Relaxed structures: CuO

One point defect at a time was put into CuO: O vacancy; Cu vacancy; H interstitial. The perfect cell has 32 atoms. Its lattice was held, and the atoms relaxed.

A neutral H interstitial in CuO (P42/mmc), 32-atom cell, relaxed in PBEsol (VASP):
33
Lattice="3.9865 4.0974 5.1898 -4.2063 4.0974 5.0134 3.9865 -4.0974 5.1898" pbc="T T T"
Cu -0.983 0.999 2.508
Cu 0.989 -1.016 2.691
O -0.048 2.061 3.839
O 1.98 0.034 3.924
Cu -1.161 3.04 5.091
Cu 3 -0.993 5.181
Cu 0.926 1.042 5.158
Cu 2.947 3.091 5.229
H 4.62 1.397 6.227
O 1.957 0.036 6.448
O -0.181 2.02 6.381
O -2.218 4.055 6.358
O 3.992 -2.001 6.471
O 1.904 4.108 6.45
O 3.945 2.065 6.582
Cu -1.253 5.141 7.617
Cu 0.845 -0.955 7.662
Cu 0.889 2.982 7.653
Cu 4.959 -0.986 7.781
Cu 2.901 1.006 7.836
O -0.2 2.018 8.939
O 2.117 3.843 8.888
O -0.375 6.335 8.868
O 1.826 -0.011 9.024
O 5.912 0.044 9.101
O 3.933 2.021 9.131
Cu 0.866 5.085 9.244
Cu 0.79 1.016 10.259
Cu 4.909 1.019 10.38
Cu 2.861 3.067 10.38
O 3.872 2.029 11.619
O 1.775 4.127 11.551
Cu 2.764 5.123 12.838
